Cubic K2AuI from first principles

K2AuI was built from Cs2AuI (Fm-3m) by replacing Cs by K.

The geometry is from HSE06 (VASP, 520 eV cutoff) under symmetry constraints. Values from r2SCAN (VASP), the machine-learned potential SevenNet-l3i5 and rSCAN (VASP) follow a separate relaxation.

Computing times, on virtual CPUs of a shared Intel Xeon server
Method | k-points | One run
HSE06 (VASP) | 4×4×4 | 6.6 min on 2 CPUs
r2SCAN (VASP) | 6×6×6 | 90 s on 1 CPU
rSCAN (VASP) | 6×6×6 | 98 s on 1 CPU
SCAN+rVV10 (VASP) | 6×6×6 | 1.7 min on 1 CPU
ωB97X (VASP) | 3×3×3 | 1.9 min on 1 CPU
SevenNet-l3i5 | n/a | under 1 s on 1 CPU
One run is the wall time to compute the 4-atom cell from scratch, at fixed geometry with those k-points, plus any analysis of its bands, orbitals and charges, which differs between methods. Semilocal runs correct the energies, forces and stresses of HSE06 (VASP) for a coarse k-mesh, and a single run's time leaves them out.

Spin-orbit coupling is left out of the properties listed below, though the crystal holds I. The formation energy's elemental references include the I2 molecule.

data_K2AuI
_symmetry_space_group_name_H-M 'Fm-3m'
_symmetry_Int_Tables_number 225
_cell_length_a 8.381
_cell_length_b 8.381
_cell_length_c 8.381
_cell_angle_alpha 90
_cell_angle_beta 90
_cell_angle_gamma 90
loop_
_atom_site_label
_atom_site_fract_x
_atom_site_fract_y
_atom_site_fract_z
I1 0 0 0.5
K1 0.25 0.25 0.25
Au1 0 0 0

At 0 K, PBEsol in the program VASP finds no imaginary vibration at the zone centre.

Property | HSE06 | r2SCAN | SevenNet-l3i5 | rSCAN
Band gap (eV) | 2.93 | 2.86 | n/a | 2.81
Formation energy (eV/atom) | −0.895 | −1.013 | −0.871 | −0.977
Volume per atom (Å³) | 36.79 | 35.17 | 38.18 | 35.16
Bulk modulus (GPa) | n/a | n/a | 16 | n/a
Harmonic-mean electron mass (m_e) | n/a | 0.428 | n/a | 0.424
Harmonic-mean hole mass (m_e) | n/a | 0.61 | n/a | 0.61
Shear modulus (GPa) | n/a | n/a | 4 | n/a

In HSE06 the gap is direct; the valence edge is mainly Au s and I p; the conduction edge is mainly Au p, K s and I s. ωB97X typically makes a semiconductor's gap 4.2 eV too wide. The hybrid ωB97X in the program VASP disagrees on the band gap, giving 6.84 eV.